Relaxed structures: Pt2Pd9Cu

One point defect at a time was put into Pt2Pd9Cu: Cu vacancy; Cu-on-Pt antisite; N interstitial. The perfect cell has 48 atoms. Its lattice was held, and the atoms relaxed.

Pt2Pd9Cu (P4/mmm), relaxed in PBEsol:
{"group": "P4/mmm", "cell": {"a": 3.865, "c": 11.546}, "sites": [["Cu", "1c", 0.5, 0.5, 0], ["Pd", "1a", 0, 0, 0], ["Pd", "2e", 0, 0.5, 0.5], ["Pd", "2g", 0, 0, 0.3295], ["Pd", "4i", 0, 0.5, 0.1614], ["Pt", "2h", 0.5, 0.5, 0.3325]]}

A neutral Cu vacancy in Pt2Pd9Cu (P4/mmm), 48-atom cell, relaxed in r2SCAN:
{"group": "I4/mmm", "cell": {"a": 7.788, "c": 23.274}, "sites": [["Cu", "2b", 0, 0, 0.5], ["Cu", "4c", 0, 0.5, 0], ["Pd", "8h", 0.2488, 0.2488, 0], ["Pd", "16m", 0.2499, 0.2499, 0.1642], ["Pd", "16n", 0, 0.2482, 0.0798], ["Pd", "16n", 0, 0.25, 0.2499], ["Pd", "16n", 0, 0.2508, 0.4198], ["Pt", "4e", 0, 0, 0.1659], ["Pt", "4e", 0, 0, 0.3337], ["Pt", "8g", 0, 0.5, 0.1663]]}

A neutral Cu vacancy in Pt2Pd9Cu (P4/mmm), 48-atom cell, relaxed in PBEsol:
{"group": "I4/mmm", "cell": {"a": 7.729, "c": 23.092}, "sites": [["Cu", "2a", 0, 0, 0], ["Cu", "4c", 0, 0.5, 0], ["Pd", "8h", 0.2488, 0.2488, 0.5], ["Pd", "16m", 0.2498, 0.2498, 0.3356], ["Pd", "16n", 0, 0.2481, 0.4201], ["Pd", "16n", 0, 0.25, 0.2501], ["Pd", "16n", 0, 0.2508, 0.0804], ["Pt", "4e", 0, 0, 0.1661], ["Pt", "4e", 0, 0, 0.3343], ["Pt", "8g", 0, 0.5, 0.1661]]}

A neutral Cu-on-Pt antisite in Pt2Pd9Cu (P4/mmm), 48-atom cell, relaxed in r2SCAN:
{"group": "I4mm", "cell": {"a": 7.788, "c": 23.274}, "sites": [["Cu", "2a", 0, 0, 0.2502], ["Cu", "2a", 0, 0, 0.4151], ["Cu", "2a", 0, 0, 0.7506], ["Cu", "4b", 0, 0.5, 0.2502], ["Pd", "8c", 0.2473, 0.2473, 0.4147], ["Pd", "8c", 0.2494, 0.2494, 0.585], ["Pd", "8c", 0.2496, 0.2496, 0.2504], ["Pd", "8d", 0, 0.2469, 0.4989], ["Pd", "8d", 0, 0.2481, 0.3311], ["Pd", "8d", 0, 0.2497, 0.6697], ["Pd", "8d", 0, 0.2498, 0.1693], ["Pd", "8d", 0, 0.2505, 0.8312], ["Pd", "8d", 0, 0.2518, 0.9997], ["Pt", "2a", 0, 0, 0.0829], ["Pt", "2a", 0, 0, 0.5833], ["Pt", "2a", 0, 0, 0.9168], ["Pt", "4b", 0, 0.5, 0.0839], ["Pt", "4b", 0, 0.5, 0.4162]]}

A neutral Cu-on-Pt antisite in Pt2Pd9Cu (P4/mmm), 48-atom cell, relaxed in PBEsol:
{"group": "I4mm", "cell": {"a": 7.729, "c": 23.092}, "sites": [["Cu", "2a", 0, 0, 0.2503], ["Cu", "2a", 0, 0, 0.4151], ["Cu", "2a", 0, 0, 0.7505], ["Cu", "4b", 0, 0.5, 0.2502], ["Pd", "8c", 0.2476, 0.2476, 0.4149], ["Pd", "8c", 0.2495, 0.2495, 0.5848], ["Pd", "8c", 0.2496, 0.2496, 0.2504], ["Pd", "8d", 0, 0.2472, 0.499], ["Pd", "8d", 0, 0.2482, 0.3313], ["Pd", "8d", 0, 0.2498, 0.1692], ["Pd", "8d", 0, 0.2498, 0.6695], ["Pd", "8d", 0, 0.2505, 0.8313], ["Pd", "8d", 0, 0.2515, 0.9997], ["Pt", "2a", 0, 0, 0.0832], ["Pt", "2a", 0, 0, 0.5835], ["Pt", "2a", 0, 0, 0.9165], ["Pt", "4b", 0, 0.5, 0.084], ["Pt", "4b", 0, 0.5, 0.416]]}

A neutral N interstitial in Pt2Pd9Cu (P4/mmm), 48-atom cell, relaxed in r2SCAN:
{"group": "Immm", "cell": {"a": 7.788, "b": 7.788, "c": 23.274}, "sites": [["Cu", "4g", 0, 0.2558, 0], ["Cu", "4h", 0, 0.2484, 0.5], ["N", "2a", 0, 0, 0], ["Pd", "4e", 0.2402, 0.5, 0.5], ["Pd", "4f", 0.2496, 0, 0.5], ["Pd", "4i", 0, 0, 0.0853], ["Pd", "4i", 0, 0, 0.2502], ["Pd", "4i", 0, 0, 0.4193], ["Pd", "4j", 0, 0.5, 0.0807], ["Pd", "4j", 0, 0.5, 0.2498], ["Pd", "4j", 0, 0.5, 0.4176], ["Pd", "8k", 0.25, 0.25, 0.25], ["Pd", "8m", 0.2485, 0.5, 0.3339], ["Pd", "8m", 0.2494, 0.5, 0.1651], ["Pd", "16o", 0.2466, 0.2476, 0.418], ["Pt", "8l", 0, 0.249, 0.3327], ["Pt", "8l", 0, 0.2511, 0.1672]]}

A neutral N interstitial in Pt2Pd9Cu (P4/mmm), 48-atom cell, relaxed in PBEsol:
{"group": "Immm", "cell": {"a": 7.729, "b": 7.729, "c": 23.092}, "sites": [["Cu", "4g", 0, 0.2563, 0], ["Cu", "4h", 0, 0.2483, 0.5], ["N", "2a", 0, 0, 0], ["Pd", "4e", 0.2405, 0.5, 0.5], ["Pd", "4f", 0.2493, 0, 0.5], ["Pd", "4i", 0, 0, 0.0852], ["Pd", "4i", 0, 0, 0.2501], ["Pd", "4i", 0, 0, 0.4191], ["Pd", "4j", 0, 0.5, 0.081], ["Pd", "4j", 0, 0.5, 0.25], ["Pd", "4j", 0, 0.5, 0.4175], ["Pd", "8k", 0.25, 0.25, 0.25], ["Pd", "8m", 0.2486, 0.5, 0.3339], ["Pd", "8m", 0.2496, 0.5, 0.1654], ["Pd", "16o", 0.2469, 0.2476, 0.4179], ["Pt", "8l", 0, 0.249, 0.3329], ["Pt", "8l", 0, 0.2513, 0.1671]]}
